Cubic NaPbHfNbO6 from first principles

NaPbHfNbO6 was built from NaSrHfNbO6 (F-43m) by replacing Sr by Pb.

Method
Structure relaxed by r2SCAN in the program VASP. Also run on that structure: G0W0@PBE (VASP). Relaxed separately: PBEsol (GPAW).

Computing times, on virtual CPUs of a shared Intel Xeon server
Method | k-points | One run
r2SCAN (VASP) | 5×5×5 | not given
r2SCAN (GPAW) | 5×5×5 | 13 min on 8 CPUs
PBEsol (GPAW) | 5×5×5 | 2 min on 2 CPUs
MS2 (GPAW) | 5×5×5 | 15 min on 8 CPUs
HSE06@PBE (GPAW) | 3×3×3 | 93 s on 4 CPUs
G0W0@PBE (VASP) | 2×2×2 | not given
One run is the wall time to compute the 10-atom cell from scratch, at fixed geometry with those k-points, plus any analysis of its bands, orbitals and charges, which differs between methods.

A machine-learned potential finds that this structure, once disturbed, distorts and gains at least 18 meV per atom. The G0W0@PBE gap is rough, as its k-mesh is coarse. Spin-orbit coupling is left out of the properties listed below, though the crystal holds Pb.

Properties
Property | r2SCAN | G0W0@PBE | PBEsol
Band gap (eV) | 3.07 | 3.49 | 2.60
Formation energy (eV/atom) | −2.797 | n/a | −2.541
Volume per atom (Å³) | 13.19 | n/a | 13.16

In r2SCAN the gap is direct; the valence edge is mainly O p; the conduction edge is mainly Nb d and Hf d. The hybrid HSE06@PBE in the program GPAW disagrees on the band gap, giving 4.52 eV.

Stability
At 0 K, the machine-learned potential SevenNet-l3i5+D3(BJ) finds it unstable, with imaginary vibration at the zone centre (down to 139i cm⁻¹).

Structure
data_NaPbHfNbO6
_symmetry_space_group_name_H-M 'F-43m'
_symmetry_Int_Tables_number 216
_cell_length_a 8.08
_cell_length_b 8.08
_cell_length_c 8.08
_cell_angle_alpha 90
_cell_angle_beta 90
_cell_angle_gamma 90
loop_
_atom_site_label
_atom_site_fract_x
_atom_site_fract_y
_atom_site_fract_z
O1 0 0 0.2547
Na1 0.25 0.25 0.75
Pb1 0.25 0.25 0.25
Nb1 0 0 0.5
Hf1 0 0 0

Hf has 6 O at 2.06 Å; Nb has 6 O at 1.98 Å.